Computed properties of Ni4SeTe3 (P4mm)

This crystal was modelled from Fe4SeTe3 (P4mm; itself made from FeTe by substitution) by replacing Fe by Mn, then replacing Mn by Ni.

The geometry is from rev-vdW-DF2 (VASP, 500 eV cutoff) under symmetry constraints.

Computing times, on virtual CPUs of a shared server
Method | k-points | One run
rev-vdW-DF2 (VASP) | 10×10×3 | 2.4 min on 4 CPUs
One run is the wall time to compute the 8-atom cell from scratch, at fixed geometry with those k-points, plus any analysis of its bands, orbitals and charges, which differs between methods.

The density of states is a broadened average over interpolated bands, and can be 20% or more from the value at the Fermi level itself. The properties listed below are for a state with no moment on Ni.

The crystal is tetragonal (P4mm). Its primitive cell in extended XYZ format, in Å:
8
Lattice="3.6752 0 0 0 0 -3.6752 0 11.5901 0" pbc="T T T"
Ni 1.838 11.469 0
Ni 0 11.469 -1.838
Ni 1.838 5.851 0
Ni 0 5.851 -1.838
Se 0 9.995 0
Te 0 4.106 0
Te 1.838 1.626 -1.838
Te 1.838 7.585 -1.838

Method | Formation energy (eV/atom) | Volume per atom (Å³) | Density of states at E_F (states/eV per atom)
rev-vdW-DF2 | −0.181 | 19.57 | 0.97

It has no band gap in rev-vdW-DF2, and the states at the Fermi level are mainly Ni d.

At 0 K, local-orbital LDA in the program CP2K finds no imaginary vibration at the zone centre.